Relaxed structures: NpSbSe

One point defect at a time was put into NpSbSe: Sb vacancy; Sb interstitial; N interstitial. The perfect cell has 24 atoms. In each cell the atoms and the lattice relaxed.

A neutral Sb vacancy in NpSbSe (P4/nmm), 24-atom cell, spin-polarized, relaxed in PBEsol:
{"group": "I-4m2", "cell": {"a": 8.08, "c": 16.889}, "sites": [["Np", "8i", 0, 0.2512, 0.8517], ["Np", "8i", 0, 0.2548, 0.3484], ["Sb", "2a", 0, 0, 0], ["Sb", "4f", 0, 0.5, 0.5001], ["Sb", "8g", 0.2309, 0.2309, 0.5], ["Se", "8i", 0, 0.2452, 0.6803], ["Se", "8i", 0, 0.248, 0.1793]]}

A neutral Sb interstitial in NpSbSe (P4/nmm), 24-atom cell, spin-polarized, relaxed in PBEsol:
25
Lattice="0.0005 8.3391 -0.0311 -8.4794 -0.0004 0.0001 4.2399 4.1369 8.4604" pbc="T T T"
Sb 0 4.116 0.012
Sb 0 8.308 -0.013
Np -6.188 8.179 2.43
Np -2.291 8.179 2.43
Np -6.287 4.099 2.468
Np -2.192 4.099 2.468
Sb 0 1.75 2.645
Se 0.001 6.49 2.886
Se -4.24 1.999 3.015
Se -4.239 6.131 3.023
Se 0 3.91 4.139
Se -2.116 8.237 5.33
Se 2.117 8.237 5.329
Se -2.463 4.118 5.507
Se 2.463 4.12 5.507
Np 0.001 6.155 5.839
Np -4.239 6.24 5.95
Np 0 10.188 5.946
Np -4.239 10.294 5.885
Sb 0.001 12.385 8.301
Sb -2.077 6.162 8.395
Sb 2.077 6.162 8.395
Sb 0 8.229 8.416
Sb -2.123 10.303 8.398
Sb 2.124 10.303 8.398

A neutral N interstitial in NpSbSe (P4/nmm), 24-atom cell, spin-polarized, relaxed in PBEsol:
25
Lattice="0 8.404 0 -8.1036 0 0 4.0518 4.202 8.5131" pbc="T T T"
Sb -2.026 2.101 0.05
Sb -4.051 4.214 0.054
Sb -0.001 4.214 0.054
Sb -6.078 6.303 0.072
Sb -2.026 6.303 0.066
Sb -4.051 8.392 0.054
Sb -0.001 8.392 0.054
Sb -6.078 2.101 0.474
Np -2.026 4.186 2.554
Np -6.078 4.286 2.639
Np -6.078 8.32 2.639
Np -2.026 8.42 2.554
Se -4.091 2.101 3.116
Se 0.039 2.101 3.116
Se -4.008 6.303 3.164
Se -0.044 6.303 3.164
Se -2.026 3.986 5.359
Se -2.026 8.62 5.359
Se 2.026 4.215 5.497
Se 2.026 8.391 5.497
Np -4.08 10.505 6.006
Np 0.028 10.505 6.006
Np -3.95 6.303 6.076
Np -0.102 6.303 6.076
N -2.026 6.303 6.916
